Relaxed structures: MoTe2

One point defect at a time was put into MoTe2: Mo vacancy (site 1 of 2); Te vacancy (site 1 of 4); H interstitial. The perfect cell has 24 atoms. Its lattice was held, and the atoms relaxed.

A neutral Mo vacancy (site 1 of 2) in MoTe2 (P21/m), 24-atom cell, relaxed in r2SCAN+D3(BJ):
23
Lattice="0 -6.9847 0 6.318 -3.4924 0.0481 -0.8438 3.4924 14.0099" pbc="T T T"
Mo 0.996 -6.108 0.011
Mo 0.996 -2.623 0.011
Te 3.463 -6.103 1.393
Te 3.463 -2.628 1.393
Te 0.35 -4.365 1.967
Te 0.362 -0.873 1.963
Te 3.299 -0.873 5.05
Te 4.015 -4.365 5.227
Te 0.158 -2.687 5.608
Te 0.158 0.941 5.608
Mo 4.108 -6.404 7.16
Mo 4.108 -2.327 7.16
Mo 1.668 -0.873 7.166
Te 5.458 -4.365 8.571
Te 5.537 -7.858 8.824
Te 2.235 -6.013 8.961
Te 2.235 -2.718 8.961
Te 4.829 -6.108 11.918
Te 4.829 -2.623 11.918
Te 1.722 -4.365 12.507
Te 1.731 -0.873 12.478
Mo 4.185 -4.365 13.87
Mo 4.195 -0.873 13.86

A neutral Mo vacancy (site 1 of 2) in MoTe2 (P21/m), 24-atom cell, relaxed in PBE+D3(BJ):
23
Lattice="0 -6.9377 0 6.3344 -3.4688 -0.004 -0.9557 3.4688 13.2661" pbc="T T T"
Mo 1.065 -6.066 0.062
Mo 1.065 -2.606 0.062
Te 3.543 -6.061 1.385
Te 3.543 -2.611 1.385
Te 0.42 -4.336 2.037
Te 0.402 -0.867 2.031
Te 3.156 -0.867 4.556
Te 3.736 -4.336 4.741
Te 0.073 -2.739 5.273
Te 0.073 1.004 5.273
Mo 3.96 -6.315 6.644
Mo 3.96 -2.358 6.644
Mo 1.566 -0.867 6.716
Te 5.378 -4.336 8.043
Te 5.47 -7.805 8.251
Te 2.164 -5.991 8.563
Te 2.164 -2.681 8.563
Te 4.802 -6.067 11.167
Te 4.802 -2.605 11.167
Te 1.672 -4.336 11.822
Te 1.683 -0.867 11.777
Mo 4.15 -4.336 13.142
Mo 4.155 -0.867 13.123

A neutral Te vacancy (site 1 of 4) in MoTe2 (P21/m), 24-atom cell, relaxed in r2SCAN+D3(BJ):
23
Lattice="0 -6.9847 0 6.318 -3.4924 0.0481 -0.8438 3.4924 14.0099" pbc="T T T"
Mo 1.319 -6.108 0.15
Mo 1.319 -2.623 0.15
Te 3.787 -6.103 1.527
Te 3.787 -2.628 1.527
Te 0.679 -4.365 2.102
Te 0.648 -0.873 2.085
Te 3.099 -0.873 4.97
Te -0.149 -2.601 5.527
Te -0.149 0.855 5.527
Mo 3.669 -6.069 6.923
Mo 3.669 -2.662 6.923
Mo 1.449 -4.365 7.063
Mo 1.423 -0.873 7.081
Te 5.174 -7.858 8.424
Te 5.224 -4.365 8.452
Te 2.024 -6.105 9.043
Te 2.024 -2.626 9.043
Te 5.169 -6.107 12.043
Te 5.169 -2.624 12.043
Te 2.051 -4.365 12.631
Te 2.046 -0.873 12.618
Mo 4.517 -4.365 13.999
Mo 4.518 -0.873 13.98

A neutral Te vacancy (site 1 of 4) in MoTe2 (P21/m), 24-atom cell, relaxed in PBE+D3(BJ):
23
Lattice="0 -6.9377 0 6.3344 -3.4688 -0.004 -0.9557 3.4688 13.2661" pbc="T T T"
Mo 1.316 -6.067 0.118
Mo 1.316 -2.605 0.118
Te 3.795 -6.057 1.464
Te 3.795 -2.615 1.464
Te 0.685 -4.336 2.091
Te 0.62 -0.867 2.064
Te 3.042 -0.867 4.579
Te -0.227 -2.579 5.179
Te -0.227 0.845 5.179
Mo 3.621 -6.017 6.53
Mo 3.621 -2.655 6.53
Mo 1.43 -4.336 6.688
Mo 1.375 -0.867 6.706
Te 5.176 -7.805 7.972
Te 5.215 -4.336 8.012
Te 2.003 -6.067 8.677
Te 2.003 -2.605 8.677
Te 5.064 -6.064 11.214
Te 5.064 -2.608 11.214
Te 1.932 -4.336 11.879
Te 1.923 -0.867 11.86
Mo 4.405 -4.336 13.194
Mo 4.404 -0.867 13.16

A neutral H interstitial in MoTe2 (P21/m), 24-atom cell, relaxed in r2SCAN+D3(BJ):
25
Lattice="0 -6.9847 0 6.318 -3.4924 0.0481 -0.8438 3.4924 14.0099" pbc="T T T"
Mo 1.186 -2.55 0.048
Mo 1.079 -6.042 0.088
H 5.721 -6.042 0.501
Te 3.616 -2.55 1.413
Te 3.505 -6.042 1.521
Te 0.45 -4.301 2.024
Te 0.451 -0.799 2.025
Te 3.244 -4.292 4.971
Te 3.243 -0.807 4.971
Te 0.027 -2.549 5.547
Te 0.026 0.943 5.546
Mo 3.855 -6.042 6.922
Mo 3.86 -2.549 6.93
Mo 1.583 -4.296 7.103
Mo 1.582 -0.803 7.102
Te 5.413 -7.783 8.477
Te 5.413 -4.3 8.477
Te 2.196 -6.042 9.059
Te 2.198 -2.549 9.058
Te 5.058 -2.549 11.896
Te 4.939 -6.042 12.028
Te 1.838 -4.259 12.535
Te 1.838 -0.84 12.536
Mo 4.272 -4.187 13.921
Mo 4.273 -0.911 13.922

A neutral H interstitial in MoTe2 (P21/m), 24-atom cell, relaxed in PBE+D3(BJ):
25
Lattice="0 -6.9377 0 6.3344 -3.4688 -0.004 -0.9557 3.4688 13.2661" pbc="T T T"
Mo 1.211 -2.533 0.044
Mo 1.086 -6 0.081
H 5.758 -6.001 0.485
Te 3.65 -2.533 1.352
Te 3.513 -6.001 1.458
Te 0.442 -4.272 2.033
Te 0.444 -0.793 2.032
Te 3.177 -4.259 4.559
Te 3.177 -0.805 4.559
Te -0.057 -2.532 5.193
Te -0.053 0.936 5.192
Mo 3.809 -6.001 6.518
Mo 3.823 -2.532 6.532
Mo 1.523 -4.261 6.698
Mo 1.523 -0.803 6.698
Te 5.393 -7.727 8.027
Te 5.393 -4.275 8.027
Te 2.155 -6.001 8.663
Te 2.169 -2.532 8.667
Te 4.98 -2.532 11.103
Te 4.838 -6.001 11.238
Te 1.727 -4.228 11.798
Te 1.728 -0.837 11.799
Mo 4.162 -4.144 13.14
Mo 4.163 -0.92 13.14
